Relaxed structures: SrLa2O4

In SrLa2O4, a fraction x of the Sr atoms was replaced by Pb. Every composition used one cell of 14 atoms with 2 of these sites, and the atoms and the lattice relaxed.

SrLa2O4 (Cmcm), relaxed in PBE:
{"group": "Cmcm", "cell": {"a": 3.579, "b": 11.937, "c": 11.581}, "sites": [["La", "8f", 0, 0.3679, 0.5747], ["O", "4a", 0, 0, 0], ["O", "4c", 0, 0.4698, 0.75], ["O", "8f", 0, 0.2656, 0.1102], ["Sr", "4c", 0, 0.1112, 0.75]]}
